Orthorhombic Ti2NbWCo2 from first principles

Ti2NbWCo2 was built from Ta2NbMoCo2 (Fmm2; itself made from Ta3MoCo2 by substitution) by replacing Mo by W, then replacing Ta by Ti.

Method
Structure relaxed by PBEsol in a DFT program. Relaxed separately: the hybrid HSE12s+SOC, the machine-learned potential PET-OMat-S and r2SCAN.

Computing times, on virtual CPUs of a shared AMD EPYC server
Method | k-points | One run
PBEsol | 10×10×10 | 70 s on 1 CPU
r2SCAN | 10×10×10 | 69 s on 1 CPU
HSE12s+SOC | 8×8×8 | 6 min on 16 CPUs
PET-OMat-S | n/a | under 1 s on 1 CPU
PBEsol+DMFT (w2dynamics) | 10×10×10 | not given
One run is the wall time to compute the 6-atom cell from scratch, at fixed geometry with those k-points, plus any analysis of its bands, orbitals and charges, which differs between methods. DMFT's k-points and times are for primitive cells, which can have fewer atoms, and one run covers its bands and all the iterations of its loop.

The properties listed below are for a state with no moment on Co. HSE12s+SOC tends to make a metal's bands too wide and its moments too large, so a GGA is often nearer to measurement. HSE12s is a refit of the screened hybrid HSE06, with more exact exchange of half the range. The density of states is a broadened average over interpolated bands, and can be 20% or more from the value at the Fermi level itself.

Structure
data_Ti2NbWCo2
_symmetry_space_group_name_H-M 'Fmm2'
_symmetry_Int_Tables_number 42
_cell_length_a 4.894
_cell_length_b 8.505
_cell_length_c 8.198
_cell_angle_alpha 90
_cell_angle_beta 90
_cell_angle_gamma 90
loop_
_atom_site_label
_atom_site_fract_x
_atom_site_fract_y
_atom_site_fract_z
Co1 0.25 0.25 0.2513
Nb1 0 0 0.1588
W1 0 0 0.8372
Ti1 0 0.3385 0.0007

Properties
Property | PBEsol | HSE12s+SOC | PET-OMat-S | r2SCAN
Formation energy (eV/atom) | −0.222 | n/a | −0.190 | −0.120
Volume per atom (Å³) | 14.22 | 14.31 | 14.71 | 14.50
Bulk modulus (GPa) | 211 | n/a | 186 | 205
Density of states at E_F (states/eV per atom) | 1.07 | 0.72 | n/a | 1.01
Shear modulus (GPa) | 59 | n/a | 45 | 56
Debye temperature from elasticity (K) | 346 | n/a | 303 | 337
Highest phonon at Γ (cm⁻¹) | 316 | n/a | 307 | 306

It has no band gap in PBEsol, and the states at the Fermi level are mainly Ti d and Co d. It has none in HSE12s+SOC either. Dynamical mean-field theory (PBEsol+DMFT in w2dynamics; U = 7.3 eV and J = 0.88 eV on Co d; U = 3 eV and J = 0.48 eV on Nb d; U = 3.7 eV and J = 0.57 eV on Ti d) describes the paramagnet at 600 K. Such results depend on U and J. The paramagnet is a Fermi liquid. It has a mass enhancement of 1.2 and no large unscreened d moment.

Stability
At 0 K, PBEsol finds no imaginary vibration at the zone centre.